Relaxed structures: SiGe

Films of SiGe with (11-20) faces were cut to different thicknesses. Hydrogen caps every broken bond. Indices refer to the conventional cell of the ordered crystal (P3m1). On the cubic axes of the simpler crystal in which Si and Ge aren't told apart, (11-20) is of the type {110}. The in-plane lattice was held at the bulk's, and all atoms relaxed.

The (11-20) surface of SiGe (P3m1), 7.9 Å film, hydrogen-capped, relaxed in PBEsol (GPAW):
36
Lattice="6.805 0 0 0 9.6256 0 0 0 21.4415" pbc="T T F"
H 6.411 2.073 6.533
H 0.349 5.197 6.475
H 4.187 5.284 6.475
H 2.698 1.859 6.57
H 5.011 8.274 6.63
H 1.793 8.621 6.632
Ge 3.4 4.782 7.732
Ge 1.14 5.67 7.74
Ge 5.657 1.574 7.811
Si 3.411 2.392 7.789
Si 1.118 8.059 7.862
Si 5.691 8.807 7.869
Ge 2.27 1.599 9.745
Si 0.002 2.401 9.739
Ge 0.011 4.797 9.718
Ge 4.526 5.637 9.722
Si 4.526 8.044 9.763
Si 2.279 8.808 9.766
Ge 5.673 1.599 11.697
Si 3.405 2.401 11.702
Ge 3.414 4.797 11.724
Ge 1.123 5.637 11.72
Si 1.124 8.044 11.679
Si 5.682 8.808 11.675
Ge 2.255 1.574 13.631
Si 4.52 8.059 13.58
Si 2.289 8.807 13.572
Si 0.009 2.392 13.652
Ge 6.803 4.782 13.71
Ge 4.543 5.67 13.702
H 1.609 8.274 14.811
H 5.195 8.621 14.809
H 6.101 1.859 14.871
H 3.009 2.073 14.908
H 3.751 5.197 14.966
H 0.785 5.284 14.967
